Crystal record: IrRh2Al3 (C2/m)

The starting structure is that of RhAl (Pm-3m), with 1/3 of the Rh replaced by Ir in one ordered arrangement.

Method
Structure relaxed by PBEsol in the program VASP. Relaxed separately: the machine-learned potential PET-OMat-S.

Computing times, on virtual CPUs of a shared server
Method | k-points | One run
PBEsol (VASP) | 7×7×6 | 4.1 min on 2 CPUs
PET-OMat-S | n/a | under 1 s on 1 CPU
One run is the wall time to compute the 12-atom cell from scratch, at fixed geometry with those k-points, plus any analysis of its bands, orbitals and charges, which differs between methods.

The density of states is a broadened average over interpolated bands, and can be 20% or more from the value at the Fermi level itself. The orbitals' densities at the program's own Fermi level add up to more than the PBEsol density of states. Two such values in three are over 10% too low, and some by half.

Properties
Formation energy (eV/atom): PBEsol gives −1.046, PET-OMat-S gives −1.044
Volume per atom (Å³): PBEsol gives 13.22, PET-OMat-S gives 13.58
Bulk modulus (GPa): PET-OMat-S gives 201
Density of states within 0.4 eV of E_F (states/eV per atom): PBEsol gives 0.28
Highest phonon at Γ (cm⁻¹): PBEsol gives 359, PET-OMat-S gives 340

It has no band gap in PBEsol, and the states at the Fermi level are mainly Rh d.

Stability
At 0 K, PBEsol finds no imaginary vibration at the zone centre.

Structure
The crystal is monoclinic (C2/m). Its primitive cell in fractional coordinates:
a, b, c = 5.161, 5.161, 6.663 Å; α, β, γ = 104.99°, 104.99°, 70.41°
Al 0.7488 0.2512 0
Al 0.0838 0.5821 0.3324
Al 0.9162 0.4179 0.6676
Al 0.4179 0.9162 0.6676
Al 0.2512 0.7488 0
Al 0.5821 0.0838 0.3324
Rh 0.4164 0.4164 0.6674
Rh 0.2494 0.2494 0.0011
Rh 0.7506 0.7506 0.9989
Rh 0.5836 0.5836 0.3326
Ir 0.083 0.083 0.3338
Ir 0.917 0.917 0.6662